Relaxed structures: Zr3RuRh2

One point defect at a time was put into Zr3RuRh2: Zr vacancy (next to 8 Rh); Rh-on-Ru antisite. The perfect cell has 24 atoms. Its lattice was held, and the atoms relaxed.

A neutral Zr vacancy (next to 8 Rh) in Zr3RuRh2 (P4/mmm), 24-atom cell, relaxed in r2SCAN:
{"group": "I4/mmm", "cell": {"a": 6.52, "c": 19.787}, "sites": [["Rh", "16m", 0.2429, 0.2429, 0.4156], ["Ru", "8f", 0.25, 0.25, 0.25], ["Zr", "2b", 0, 0, 0.5], ["Zr", "4c", 0, 0.5, 0], ["Zr", "4e", 0, 0, 0.1577], ["Zr", "4e", 0, 0, 0.3304], ["Zr", "8g", 0, 0.5, 0.1674]]}

A neutral Zr vacancy (next to 8 Rh) in Zr3RuRh2 (P4/mmm), 24-atom cell, relaxed in PBEsol:
{"group": "I4/mmm", "cell": {"a": 6.466, "c": 19.628}, "sites": [["Rh", "16m", 0.2459, 0.2459, 0.4167], ["Ru", "8f", 0.25, 0.25, 0.25], ["Zr", "2b", 0, 0, 0.5], ["Zr", "4c", 0, 0.5, 0], ["Zr", "4e", 0, 0, 0.1597], ["Zr", "4e", 0, 0, 0.3312], ["Zr", "8g", 0, 0.5, 0.1673]]}

A neutral Rh-on-Ru antisite in Zr3RuRh2 (P4/mmm), 24-atom cell, relaxed in r2SCAN:
{"group": "I4/mmm", "cell": {"a": 6.52, "c": 19.787}, "sites": [["Rh", "2a", 0, 0, 0], ["Rh", "4e", 0, 0, 0.1689], ["Rh", "4e", 0, 0, 0.3358], ["Rh", "8g", 0, 0.5, 0.1663], ["Ru", "2b", 0, 0, 0.5], ["Ru", "4c", 0, 0.5, 0], ["Zr", "8f", 0.25, 0.25, 0.25], ["Zr", "16m", 0.25, 0.25, 0.0826]]}

A neutral Rh-on-Ru antisite in Zr3RuRh2 (P4/mmm), 24-atom cell, relaxed in PBEsol:
{"group": "I4/mmm", "cell": {"a": 6.466, "c": 19.628}, "sites": [["Rh", "2a", 0, 0, 0], ["Rh", "4e", 0, 0, 0.1675], ["Rh", "4e", 0, 0, 0.335], ["Rh", "8g", 0, 0.5, 0.1662], ["Ru", "2b", 0, 0, 0.5], ["Ru", "4c", 0, 0.5, 0], ["Zr", "8f", 0.25, 0.25, 0.25], ["Zr", "16m", 0.2498, 0.2498, 0.4174]]}
